Tetragonal LaFeCoP2 from first principles

LaFeCoP2 was derived from BaFeCoP2 (I-4m2) by replacing Ba by La.

How was it computed?
PBEsol: plane-wave DFT (our DFT code), gave the structure
HSE06: hybrid DFT (our DFT code), relaxed for itself
MACE-MPA-0: machine-learned potential, relaxed for itself
r2SCAN: meta-GGA DFT (our DFT code), relaxed for itself

Computing times, on virtual CPUs of a shared AMD EPYC server
Method | k-points | One run
PBEsol (our DFT code) | 11×11×11 | 44 s on 1 CPU
r2SCAN (our DFT code) | 11×11×11 | 45 s on 1 CPU
rMS-RPBEl (VASP) | 11×11×11 | not given
HSE12s (our DFT code) | 9×9×9 | 65 s on 6 CPUs
HSE06 (our DFT code) | 9×9×9 | 66 s on 6 CPUs
MACE-MPA-0 | n/a | under 1 s on 1 CPU
PBEsol+DMFT (w2dynamics) | 12×12×12 | not given
One run is the wall time to compute the 5-atom cell from scratch, at fixed geometry with those k-points, plus any analysis of its bands, orbitals and charges, which differs between methods. DMFT's k-points and times are for primitive cells, which can have fewer atoms, and one run covers its bands and all the iterations of its loop.

The properties listed below are for a state with no moment on Co or Fe. The formation energy's elemental references include orthorhombic P. HSE06 tends to make a metal's bands too wide and its moments too large, so a GGA is often nearer to measurement. The density of states is a broadened average over interpolated bands, and can be 20% or more from the value at the Fermi level itself.

Where are the atoms?
data_LaFeCoP2
_symmetry_space_group_name_H-M 'I-4m2'
_symmetry_Int_Tables_number 119
_cell_length_a 3.706
_cell_length_b 3.706
_cell_length_c 11.161
_cell_angle_alpha 90
_cell_angle_beta 90
_cell_angle_gamma 90
loop_
_atom_site_label
_atom_site_fract_x
_atom_site_fract_y
_atom_site_fract_z
P1 0 0 0.3531
Fe1 0 0.5 0.25
Co1 0.5 0 0.25
La1 0 0 0

What is known of its stability?
At 0 K, PBEsol finds no imaginary vibration at the zone centre.

What does the calculation predict?
Property | PBEsol | HSE06 | MACE-MPA-0 | r2SCAN
Formation energy (eV/atom) | −1.106 | −0.737 | −1.000 | −0.960
Volume per atom (Å³) | 15.33 | 15.37 | 15.73 | 15.81
Bulk modulus (GPa) | 139 | 142 | 128 | 135
Density of states at E_F (states/eV per atom) | 0.51 | 0.28 | n/a | 0.47
Shear modulus (GPa) | 84 | 99 | 50 | 83
Debye temperature from elasticity (K) | 466 | 503 | 366 | 465
Highest phonon at Γ (cm⁻¹) | 419 | 420 | 368 | 414

It has no band gap in PBEsol. It has none in HSE12s or HSE06 either. Dynamical mean-field theory (PBEsol+DMFT in w2dynamics; U = 7.3 eV and J = 0.88 eV on Co d; U = 6.6 eV and J = 0.82 eV on Fe d; a static U of 2 eV on P p; no 4f states) describes the paramagnet at 600 K. Such results depend on U and J, and some true Mott insulators stay metals. The paramagnet is a Fermi liquid. It has a mass enhancement of 1.2 and no large unscreened d moment.